Orthorhombic Cs3CuGe4 from first principles

This crystal was derived from Cs3AuGe4 (Pmmn) by replacing Au by Cu.

The geometry is from r2SCAN (VASP, 500 eV cutoff) under symmetry constraints. Single-point runs followed with LDA (Quantum ESPRESSO). Values from PBEsol (GPAW) and the machine-learned potential MACE-MPA-0 follow a separate relaxation.

Computing times, on virtual CPUs of a shared Intel Xeon server
Method | k-points | One run
r2SCAN (VASP) | 3×2×4 | not given
r2SCAN (GPAW) | 3×2×4 | 11 min on 8 CPUs
PBEsol (GPAW) | 3×2×4 | 2.4 min on 4 CPUs
LDA (Quantum ESPRESSO) | 3×2×4 | not given
MACE-MPA-0 | n/a | under 1 s on 1 CPU
One run is the wall time to compute the 16-atom cell from scratch, at fixed geometry with those k-points, plus any analysis of its bands, orbitals and charges, which differs between methods.

The crystal is orthorhombic (Pmmn). Its primitive cell in POSCAR format:
Cs3CuGe4
1.0
0 7.2596 0
13.2342 0 0
0 0 -5.9257
Ge Cs Cu
8 6 2
Direct
0.318 0 0.0532
0.682 0 0.0532
0.818 0.5 0.9468
0.182 0.5 0.9468
0 0.3998 0.6546
0 0.6002 0.6546
0.5 0.1002 0.3454
0.5 0.8998 0.3454
0 0.7655 0.1522
0 0.2345 0.1522
0.5 0.7345 0.8478
0.5 0.2655 0.8478
0 0 0.5597
0.5 0.5 0.4403
0 0.5 0.3014
0.5 0 0.6986

Property | Method and value
Band gap (eV) | r2SCAN gives 1.14, PBEsol gives 0.89, LDA gives 0.92
Formation energy (eV/atom) | r2SCAN gives −0.263, PBEsol gives −0.215, MACE-MPA-0 gives −0.197
Volume per atom (Å³) | r2SCAN gives 35.58, PBEsol gives 34.11, MACE-MPA-0 gives 36.49
Bulk modulus (GPa) | PBEsol gives 18, MACE-MPA-0 gives 18
Harmonic-mean electron mass (m_e) | r2SCAN gives 0.625, PBEsol gives 0.771
Harmonic-mean hole mass (m_e) | PBEsol gives 0.43
Shear modulus (GPa) | PBEsol gives 10, MACE-MPA-0 gives 8
Debye temperature from elasticity (K) | PBEsol gives 149, MACE-MPA-0 gives 139

In r2SCAN the gap is indirect; the valence edge is mainly Ge p and Cu p; the conduction edge is mainly Ge p and Cu p.

At 0 K, PBEsol finds no imaginary vibration at the zone centre.